Relaxed structures: Ni2GaBi

Films of Ni2GaBi with (010) faces were cut to different thicknesses. Each has the bulk's composition, and bare surfaces. Indices refer to the conventional cell of the ordered crystal (Pmc21). The in-plane lattice was held at the bulk's, and all atoms relaxed.

The (010) surface of Ni2GaBi (Pmc21), 6.0 Å film, relaxed in PBEsol (VASP):
8
Lattice="5.7119 0 0 0 3.6991 0 0 0 17.6141" pbc="T T F"
Bi 4.154 0 6.209
Ga 1.743 1.85 7.68
Ni 5.08 1.85 7.665
Ni 3.302 0 8.66
Ni 0.446 0 8.954
Ni 2.224 1.85 9.949
Ga 4.599 1.85 9.934
Bi 1.298 0 11.405

The (010) surface of Ni2GaBi (Pmc21), 12.0 Å film, relaxed in PBEsol (VASP):
16
Lattice="5.7119 0 0 0 3.6991 0 0 0 23.6185" pbc="T T F"
Bi 3.778 0 6.499
Ni 5.47 1.85 7.036
Ga 1.797 1.85 8.256
Ni 0.177 0 8.479
Ni 3.026 0 9.129
Ga 4.578 1.85 9.295
Bi 1.039 0 10.93
Ni 2.982 1.85 11.042
Ni 0.126 1.85 12.577
Bi 3.895 0 12.689
Ga 1.722 1.85 14.323
Ni 0.17 0 14.49
Ni 3.033 0 15.139
Ga 4.653 1.85 15.362
Ni 2.614 1.85 16.583
Bi 0.922 0 17.12

The (010) surface of Ni2GaBi (Pmc21), 18.0 Å film, relaxed in PBEsol (VASP):
24
Lattice="5.7119 0 0 0 3.6991 0 0 0 29.6228" pbc="T T F"
Bi 3.736 0 6.488
Ni 5.417 1.85 7.052
Ga 1.767 1.85 8.229
Ni 0.14 0 8.481
Ni 2.994 0 9.125
Ga 4.539 1.85 9.314
Bi 1.028 0 10.916
Ni 2.949 1.85 11.078
Ni 0.131 1.85 12.548
Bi 3.902 0 12.699
Ga 1.782 1.85 14.233
Ni 0.174 0 14.447
Ni 3.03 0 15.176
Ga 4.638 1.85 15.39
Bi 1.046 0 16.924
Ni 2.987 1.85 17.075
Ni 0.093 1.85 18.545
Bi 3.884 0 18.707
Ga 1.683 1.85 20.308
Ni 0.138 0 20.498
Ni 2.996 0 21.142
Ga 4.623 1.85 21.393
Ni 2.561 1.85 22.571
Bi 0.88 0 23.135
